Crystal record: Mg2Pd2In3 (C2/m)

The starting structure is a calculated one from the Alexandria database (agm005555721).

How was it computed?
Our DFT code relaxed the cell in r2SCAN, with our DFT code's soft PAW datasets, plane waves to 500 eV, Gaussian smearing of 0.1 eV. A copy was also relaxed with PBEsol (our DFT code) and the machine-learned potential MACE-MPA-0.

Computing times, on virtual CPUs of a shared Intel Xeon server
Method | k-points | One run
r2SCAN (our DFT code) | 10×10×6 | 2.4 min on 2 CPUs
r2SCAN (VASP) | 10×10×6 | not given
PBEsol (our DFT code) | 10×10×6 | 3 min on 1 CPU
MS1 (VASP) | 10×10×6 | not given
r2SCAN+SOC (our DFT code) | 10×10×6 | 3.5 min on 4 CPUs
HSE06 (our DFT code) | 10×10×6 | 91 s on 12 CPUs
MACE-MPA-0 | n/a | under 1 s on 1 CPU
One run is the wall time to compute the 7-atom cell from scratch, at fixed geometry with those k-points, plus any analysis of its bands, orbitals and charges, which differs between methods.

The density of states is a broadened average over interpolated bands, and can be 20% or more from the value at the Fermi level itself.

Where are the atoms?
The crystal is monoclinic (C2/m). Its primitive cell in fractional coordinates:
a, b, c = 5.326, 5.326, 7.111 Å; α, β, γ = 107.52°, 107.52°, 48.25°
Mg 0.3396 0.3396 0.1861
Mg 0.6604 0.6604 0.8139
Pd 0.3656 0.3656 0.8051
Pd 0.6344 0.6344 0.1949
In 0 0 0
In 0.1342 0.1342 0.4568
In 0.8658 0.8658 0.5432

What is known of its stability?
At 0 K, PBEsol finds no imaginary vibration at the zone centre.

What does the calculation predict?
Property | r2SCAN | PBEsol | MACE-MPA-0
Formation energy (eV/atom) | −0.470 | −0.443 | −0.423
Volume per atom (Å³) | 20.30 | 19.97 | 20.98
Bulk modulus (GPa) | n/a | 79 | 64
Density of states at E_F (states/eV per atom) | 0.27 | 0.28 | n/a
Shear modulus (GPa) | n/a | 31 | 21
Debye temperature from elasticity (K) | n/a | 256 | 212
Highest phonon at Γ (cm⁻¹) | n/a | 230 | 212

It has no band gap in r2SCAN. It has none in HSE06 either.